Relaxed structures: BAs

In BAs, one As atom in 24 was replaced by C, O or Si. All runs used one cell of 48 atoms, in which the atoms and the lattice relaxed.

BAs (P63/mmc), relaxed in rev-vdW-DF2 (VASP):
{"group": "P6_3/mmc", "cell": {"a": 3.389, "c": 7.306}, "sites": [["As", "2d", "1/3", "2/3", 0.75], ["B", "2b", 0, 0, 0.25]]}

C substituting for As in BAs (P63/mmc), 1 in 24, relaxed in rev-vdW-DF2 (VASP):
{"group": "R32", "cell": {"a": 11.641, "c": 22.154}, "sites": [["As", "6c", 0, 0, 0.1674], ["As", "9d", 0, 0.3333, 0], ["As", "9d", 0, 0.8332, 0], ["As", "9e", 0, 0.4976, 0.5], ["As", "18f", 0, 0.8334, 0.3345], ["As", "18f", 0.0127, 0.5069, 0.1666], ["B", "9d", 0, 0.1667, 0], ["B", "9d", 0, 0.6666, 0], ["B", "9e", 0, 0.1338, 0.5], ["B", "9e", 0, 0.6655, 0.5], ["B", "18f", 0, 0.1667, 0.6659], ["B", "18f", 0.0061, 0.1737, 0.1669], ["C", "3b", 0, 0, 0.5]]}

C substituting for As in BAs (P63/mmc), 1 in 24, relaxed in LDA (GPAW):
{"group": "R32", "cell": {"a": 11.492, "c": 21.967}, "sites": [["As", "6c", 0, 0, 0.1675], ["As", "9d", 0, 0.3333, 0], ["As", "9d", 0, 0.8332, 0], ["As", "9e", 0, 0.4976, 0.5], ["As", "18f", 0, 0.8334, 0.3346], ["As", "18f", 0.0127, 0.5068, 0.1665], ["B", "9d", 0, 0.1667, 0], ["B", "9d", 0, 0.6666, 0], ["B", "9e", 0, 0.1345, 0.5], ["B", "9e", 0, 0.6656, 0.5], ["B", "18f", 0, 0.1667, 0.6658], ["B", "18f", 0.0061, 0.1737, 0.167], ["C", "3b", 0, 0, 0.5]]}

Si substituting for As in BAs (P63/mmc), 1 in 24, relaxed in rev-vdW-DF2 (VASP):
{"group": "R32", "cell": {"a": 11.743, "c": 21.635}, "sites": [["As", "6c", 0, 0, 0.1669], ["As", "9d", 0, 0.3332, 0], ["As", "9d", 0, 0.8334, 0], ["As", "9e", 0, 0.5005, 0.5], ["As", "18f", 0, 0.8334, 0.3336], ["As", "18f", 0.0006, 0.4993, 0.1663], ["B", "9d", 0, 0.1665, 0], ["B", "9d", 0, 0.6667, 0], ["B", "9e", 0, 0.1655, 0.5], ["B", "9e", 0, 0.6671, 0.5], ["B", "18f", 0, 0.1666, 0.8331], ["B", "18f", 0.0001, 0.1666, 0.6665], ["Si", "3b", 0, 0, 0.5]]}

Si substituting for As in BAs (P63/mmc), 1 in 24, relaxed in LDA (GPAW):
{"group": "R32", "cell": {"a": 11.595, "c": 21.349}, "sites": [["As", "6c", 0, 0, 0.333], ["As", "9d", 0, 0.5005, 0], ["As", "9e", 0, 0.3332, 0.5], ["As", "9e", 0, 0.8334, 0.5], ["As", "18f", 0, 0.8334, 0.8339], ["As", "18f", 0.0004, 0.4992, 0.6663], ["B", "9d", 0, 0.1662, 0], ["B", "9d", 0, 0.6671, 0], ["B", "9e", 0, 0.1665, 0.5], ["B", "9e", 0, 0.6667, 0.5], ["B", "18f", 0.0001, 0.1667, 0.1663], ["B", "18f", 0.0001, 0.1666, 0.3331], ["Si", "3a", 0, 0, 0]]}

Si substituting for As in BAs (P63/mmc), 1 in 24, relaxed in r2SCAN+rVV10 (VASP):
{"group": "R32", "cell": {"a": 11.67, "c": 22.456}, "sites": [["As", "6c", 0, 0, 0.3333], ["As", "9d", 0, 0.5004, 0], ["As", "9e", 0, 0.3333, 0.5], ["As", "9e", 0, 0.8334, 0.5], ["As", "18f", 0, 0.8334, 0.1666], ["As", "18f", 0.0005, 0.4994, 0.6665], ["B", "9d", 0, 0.1656, 0], ["B", "9d", 0, 0.667, 0], ["B", "9e", 0, 0.1666, 0.5], ["B", "9e", 0, 0.6667, 0.5], ["B", "18f", 0, "1/6", 0.1666], ["B", "18f", 0.0001, 0.1665, 0.6667], ["Si", "3a", 0, 0, 0]]}
